Relaxed structures: TaV2C2

In TaV2C2, every V atom was replaced by Cr, Hf or W. Each began in the structure of TaV2C2, and the atoms and the lattice relaxed within its symmetry.

TaV2C2 (R-3m), relaxed in optPBE-vdW (VASP):
{"group": "R-3m", "cell": {"a": 3.044, "c": 21.109}, "sites": [["C", "6c", 0, 0, 0.3986], ["Ta", "3a", 0, 0, 0], ["V", "6c", 0, 0, 0.2192]]}

TaCr2C2 (R-3m), unstable to distortion according to a learned potential, relaxed in PBEsol (VASP):
{"group": "R-3m", "cell": {"a": 2.954, "c": 20.456}, "sites": [["C", "6c", 0, 0, 0.4015], ["Cr", "6c", 0, 0, 0.2185], ["Ta", "3a", 0, 0, 0]]}

TaCr2C2 (R-3m), unstable to distortion according to a learned potential, relaxed in optPBE-vdW (VASP):
{"group": "R-3m", "cell": {"a": 2.995, "c": 20.657}, "sites": [["C", "6c", 0, 0, 0.4014], ["Cr", "6c", 0, 0, 0.2186], ["Ta", "3a", 0, 0, 0]]}

TaHf2C2 (R-3m), relaxed in r2SCAN (VASP):
{"group": "R-3m", "cell": {"a": 3.231, "c": 23.33}, "sites": [["C", "6c", 0, 0, 0.3886], ["Hf", "6c", 0, 0, 0.2251], ["Ta", "3a", 0, 0, 0]]}

TaHf2C2 (R-3m), relaxed in optPBE-vdW (VASP):
{"group": "R-3m", "cell": {"a": 3.247, "c": 23.451}, "sites": [["C", "6c", 0, 0, 0.3886], ["Hf", "6c", 0, 0, 0.2247], ["Ta", "3a", 0, 0, 0]]}

TaW2C2 (R-3m), relaxed in PBEsol (VASP):
{"group": "R-3m", "cell": {"a": 3.041, "c": 22.096}, "sites": [["C", "6c", 0, 0, 0.3938], ["Ta", "3a", 0, 0, 0], ["W", "6c", 0, 0, 0.2194]]}

TaW2C2 (R-3m), relaxed in optPBE-vdW (VASP):
{"group": "R-3m", "cell": {"a": 3.076, "c": 22.312}, "sites": [["C", "6c", 0, 0, 0.3938], ["Ta", "3a", 0, 0, 0], ["W", "6c", 0, 0, 0.2192]]}

TaHf2C2 (R-3m), held on the lattice of TaV2C2, relaxed in r2SCAN (VASP):
{"group": "R-3m", "cell": {"a": 3.023, "c": 21.036}, "sites": [["C", "6c", 0, 0, 0.3909], ["Hf", "6c", 0, 0, 0.2191], ["Ta", "3a", 0, 0, 0]]}

TaHf2C2 (R-3m), held on the lattice of TaV2C2, relaxed in PBEsol (VASP):
{"group": "R-3m", "cell": {"a": 3.007, "c": 20.891}, "sites": [["C", "6c", 0, 0, 0.3912], ["Hf", "6c", 0, 0, 0.2188], ["Ta", "3a", 0, 0, 0]]}

TaHf2C2 (R-3m), held on the lattice of TaV2C2, relaxed in optPBE-vdW (VASP):
{"group": "R-3m", "cell": {"a": 3.044, "c": 21.109}, "sites": [["C", "6c", 0, 0, 0.3909], ["Hf", "6c", 0, 0, 0.2191], ["Ta", "3a", 0, 0, 0]]}
